Computed properties of PbZn2CdSSe3 (Pmm2)

This crystal was modelled from PbCd3SSe3 (Pmm2; itself made from CdSe by substitution) by replacing 66.7% of the Cd by Zn in an ordered pattern.

How was it computed?
VASP relaxed the cell in HSE06, with PBE PAW potentials (S, Zn, Se, Cd, Pb_d), a 450 eV cutoff, Gaussian smearing of 0.02 eV, 25% exact exchange screened at 0.2 1/Å, and energies, forces and stresses corrected to twice the k-points along each axis by r2SCAN's change. A copy was also relaxed with r2SCAN (VASP) and the machine-learned potential PET-OMAD-S.

Computing times, on virtual CPUs of a shared Intel Xeon server
Method | k-points | One run
HSE06 (VASP) | 4×2×3 | 4.7 min on 12 CPUs
r2SCAN (VASP) | 6×3×4 | 3.3 min on 2 CPUs
SCAN+rVV10 (VASP) | 6×3×4 | 3.9 min on 8 CPUs
DD-r2SCANH (VASP) | 3×2×2 | 3.9 min on 4 CPUs
PET-OMAD-S | n/a | under 1 s on 1 CPU
One run is the wall time to compute the 8-atom cell from scratch, at fixed geometry with those k-points, plus any analysis of its bands, orbitals and charges, which differs between methods. One run of DD-r2SCANH (VASP) leaves out the run for its permittivity. Semilocal runs correct the energies, forces and stresses of HSE06 (VASP) for a coarse k-mesh, and a single run's time leaves them out.

Spin-orbit coupling is left out of the properties listed below, though the crystal holds Pb. The formation energy's elemental references include the S8 molecule. The HSE06 k-mesh is coarse, which can put its gap about 0.05 eV off.

Where are the atoms?
{"space_group": "Pmm2 (No. 25)", "abc_angstrom": [4.164, 8.555, 6.124], "angles": [90, 90, 90], "sites": [["S", "1a", 0, 0, 0.7565], ["Se", "1b", 0, 0.5, 0.8262], ["Se", "2h", 0.5, 0.2251, 0.2111], ["Zn", "2g", 0, 0.2242, 0.9932], ["Cd", "1c", 0.5, 0, 0.5086], ["Pb", "1d", 0.5, 0.5, 0.5002]]}

What does the calculation predict?
Property | Method and value
Band gap (eV) | HSE06 gives 1.61, r2SCAN gives 1.21
Formation energy (eV/atom) | HSE06 gives −0.655, r2SCAN gives −0.667, PET-OMAD-S gives −0.512
Volume per atom (Å³) | HSE06 gives 27.27, r2SCAN gives 26.95, PET-OMAD-S gives 26.31
Harmonic-mean electron mass (m_e) | r2SCAN gives 0.523

In HSE06 the gap is indirect.

What is known of its stability?
At 0 K, PBEsol in the program VASP finds it unstable against strain.